Relaxed structures: Fe3Ge

In Fe3Ge, one Ge atom in 8 was replaced by Mn, Ni or Cu. All runs used one cell of 32 atoms, in which the atoms and the lattice relaxed.

Mn substituting for Ge in Fe3Ge (Pm-3m), 1 in 8, spin-polarized, relaxed in r2SCAN (doubtful: the run may have ended in a false, metastable or unconverged electronic or spin state):
{"group": "Pm-3m", "cell": {"a": 7.332}, "sites": [["Fe", "12i", 0, 0.2509, 0.2509], ["Fe", "12j", 0.2513, 0.2513, 0.5], ["Ge", "1b", 0.5, 0.5, 0.5], ["Ge", "3c", 0, 0.5, 0.5], ["Ge", "3d", 0, 0, 0.5], ["Mn", "1a", 0, 0, 0]]}

Mn substituting for Ge in Fe3Ge (Pm-3m), 1 in 8, spin-polarized, relaxed in PBEsol (doubtful):
{"group": "Pm-3m", "cell": {"a": 7.148}, "sites": [["Fe", "12i", 0, 0.2478, 0.2478], ["Fe", "12j", 0.2501, 0.2501, 0.5], ["Ge", "1b", 0.5, 0.5, 0.5], ["Ge", "3c", 0, 0.5, 0.5], ["Ge", "3d", 0, 0, 0.5], ["Mn", "1a", 0, 0, 0]]}

Mn substituting for Ge in Fe3Ge (Pm-3m), 1 in 8, spin-polarized, relaxed in r2SCAN+rVV10 (doubtful: the run may have ended in a false, metastable or unconverged electronic or spin state):
{"group": "Pm-3m", "cell": {"a": 7.305}, "sites": [["Fe", "12i", 0, 0.251, 0.251], ["Fe", "12j", 0.2513, 0.2513, 0.5], ["Ge", "1b", 0.5, 0.5, 0.5], ["Ge", "3c", 0, 0.5, 0.5], ["Ge", "3d", 0, 0, 0.5], ["Mn", "1a", 0, 0, 0]]}

Ni substituting for Ge in Fe3Ge (Pm-3m), 1 in 8, spin-polarized, relaxed in r2SCAN:
{"group": "Pm-3m", "cell": {"a": 7.286}, "sites": [["Fe", "12i", 0, 0.2487, 0.2487], ["Fe", "12j", 0.2504, 0.2504, 0.5], ["Ge", "1b", 0.5, 0.5, 0.5], ["Ge", "3c", 0, 0.5, 0.5], ["Ge", "3d", 0, 0, 0.5], ["Ni", "1a", 0, 0, 0]]}

Ni substituting for Ge in Fe3Ge (Pm-3m), 1 in 8, spin-polarized, relaxed in PBEsol:
{"group": "Pm-3m", "cell": {"a": 7.161}, "sites": [["Fe", "12i", 0, 0.2482, 0.2482], ["Fe", "12j", 0.2501, 0.2501, 0.5], ["Ge", "1b", 0.5, 0.5, 0.5], ["Ge", "3c", 0, 0.5, 0.5], ["Ge", "3d", 0, 0, 0.5], ["Ni", "1a", 0, 0, 0]]}

Ni substituting for Ge in Fe3Ge (Pm-3m), 1 in 8, spin-polarized, relaxed in r2SCAN+rVV10:
{"group": "Pm-3m", "cell": {"a": 7.258}, "sites": [["Fe", "12i", 0, 0.2486, 0.2486], ["Fe", "12j", 0.2503, 0.2503, 0.5], ["Ge", "1b", 0.5, 0.5, 0.5], ["Ge", "3c", 0, 0.5, 0.5], ["Ge", "3d", 0, 0, 0.5], ["Ni", "1a", 0, 0, 0]]}

Cu substituting for Ge in Fe3Ge (Pm-3m), 1 in 8, spin-polarized, relaxed in r2SCAN:
{"group": "Pm-3m", "cell": {"a": 7.294}, "sites": [["Cu", "1a", 0, 0, 0], ["Fe", "12i", 0, 0.2486, 0.2486], ["Fe", "12j", 0.2504, 0.2504, 0.5], ["Ge", "1b", 0.5, 0.5, 0.5], ["Ge", "3c", 0, 0.5, 0.5], ["Ge", "3d", 0, 0, 0.5]]}

Cu substituting for Ge in Fe3Ge (Pm-3m), 1 in 8, spin-polarized, relaxed in PBEsol:
{"group": "Pm-3m", "cell": {"a": 7.165}, "sites": [["Cu", "1a", 0, 0, 0], ["Fe", "12i", 0, 0.2486, 0.2486], ["Fe", "12j", 0.2502, 0.2502, 0.5], ["Ge", "1b", 0.5, 0.5, 0.5], ["Ge", "3c", 0, 0.5, 0.5], ["Ge", "3d", 0, 0, 0.5]]}

Cu substituting for Ge in Fe3Ge (Pm-3m), 1 in 8, spin-polarized, relaxed in r2SCAN+rVV10:
{"group": "Pm-3m", "cell": {"a": 7.267}, "sites": [["Cu", "1a", 0, 0, 0], ["Fe", "12i", 0, 0.2486, 0.2486], ["Fe", "12j", 0.2504, 0.2504, 0.5], ["Ge", "1b", 0.5, 0.5, 0.5], ["Ge", "3c", 0, 0.5, 0.5], ["Ge", "3d", 0, 0, 0.5]]}
